Relaxed structures: SiO2

A uniaxial stress strained SiO2 along [100]. Positive strain is tensile. The atoms and the rest of the lattice relaxed, so that the only stress is the imposed one.

SiO2 (C2221), relaxed in LDA (SIESTA):
{"group": "C222_1", "cell": {"a": 4.65, "b": 8.63, "c": 7.896}, "sites": [["O", "4a", 0.2274, 0, 0], ["O", "4b", 0, 0.359, 0.25], ["O", "8c", 0.1201, 0.2915, 0.9316], ["Si", "8c", 0.1313, 0.339, 0.4364]]}

SiO2 (C2221), -2.4% uniaxial strain along [100], relaxed in PBE (VASP):
{"group": "C222_1", "cell": {"a": 4.927, "b": 8.935, "c": 8.312}, "sites": [["O", "4a", 0.1901, 0.5, 0.5], ["O", "4b", 0, 0.3474, 0.25], ["O", "8c", 0.1642, 0.2824, 0.9517], ["Si", "8c", 0.0884, 0.337, 0.4368]]}

SiO2 (C2221), -2.4% uniaxial strain along [100], relaxed in LDA (SIESTA):
{"group": "C222_1", "cell": {"a": 4.539, "b": 8.654, "c": 7.876}, "sites": [["O", "4a", 0.2131, 0, 0], ["O", "4b", 0, 0.3632, 0.25], ["O", "8c", 0.1142, 0.2928, 0.9288], ["Si", "8c", 0.1379, 0.3406, 0.4357]]}

SiO2 (C2221), -1.2% uniaxial strain along [100], relaxed in PBE (VASP):
{"group": "C222_1", "cell": {"a": 4.988, "b": 8.925, "c": 8.353}, "sites": [["O", "4a", 0.1776, 0.5, 0.5], ["O", "4b", 0, 0.3452, 0.25], ["O", "8c", 0.1732, 0.2818, 0.9556], ["Si", "8c", 0.0808, 0.3362, 0.4371]]}

SiO2 (C2221), -1.2% uniaxial strain along [100], relaxed in LDA (SIESTA):
{"group": "C222_1", "cell": {"a": 4.594, "b": 8.641, "c": 7.885}, "sites": [["O", "4a", 0.2202, 0, 0], ["O", "4b", 0, 0.3612, 0.25], ["O", "8c", 0.1171, 0.2922, 0.9302], ["Si", "8c", 0.1347, 0.3398, 0.436]]}

SiO2 (C2221), +1.2% uniaxial strain along [100], relaxed in PBE (VASP):
{"group": "C222_1", "cell": {"a": 5.109, "b": 8.919, "c": 8.416}, "sites": [["O", "4a", 0.1517, 0.5, 0.5], ["O", "4b", 0, 0.3407, 0.25], ["O", "8c", 0.1886, 0.2793, 0.9631], ["Si", "8c", 0.0667, 0.3347, 0.4375]]}

SiO2 (C2221), +1.2% uniaxial strain along [100], relaxed in LDA (SIESTA):
{"group": "C222_1", "cell": {"a": 4.706, "b": 8.619, "c": 7.915}, "sites": [["O", "4a", 0.2355, 0, 0], ["O", "4b", 0, 0.3568, 0.25], ["O", "8c", 0.1242, 0.2909, 0.9334], ["Si", "8c", 0.1272, 0.3382, 0.4367]]}

SiO2 (C2221), +2.4% uniaxial strain along [100], relaxed in PBE (VASP):
{"group": "C222_1", "cell": {"a": 5.169, "b": 8.886, "c": 8.528}, "sites": [["O", "4a", 0.1235, 0.5, 0], ["O", "4b", 0, 0.3379, 0.75], ["O", "8c", 0.2238, 0.2826, 0.4763], ["Si", "8c", 0.0424, 0.3339, 0.9376]]}

SiO2 (C2221), +2.4% uniaxial strain along [100], relaxed in LDA (SIESTA):
{"group": "C222_1", "cell": {"a": 4.762, "b": 8.605, "c": 7.933}, "sites": [["O", "4a", 0.2432, 0, 0], ["O", "4b", 0, 0.3549, 0.25], ["O", "8c", 0.1283, 0.2904, 0.9352], ["Si", "8c", 0.1231, 0.3374, 0.437]]}

SiO2 (C2221), +2.4% uniaxial strain along [100], other dimensions held, relaxed in PBE (VASP):
{"group": "C222_1", "cell": {"a": 5.169, "b": 8.923, "c": 8.386}, "sites": [["O", "4a", 0.1431, 0.5, 0], ["O", "4b", 0, 0.3385, 0.75], ["O", "8c", 0.189, 0.2766, 0.4643], ["Si", "8c", 0.0644, 0.3338, 0.9382]]}

SiO2 (C2221), +2.4% uniaxial strain along [100], other dimensions held, relaxed in LDA (SIESTA):
{"group": "C222_1", "cell": {"a": 4.762, "b": 8.627, "c": 7.9}, "sites": [["O", "4a", 0.2421, 0, 0], ["O", "4b", 0, 0.3549, 0.25], ["O", "8c", 0.1248, 0.2893, 0.9342], ["Si", "8c", 0.1253, 0.3374, 0.4372]]}
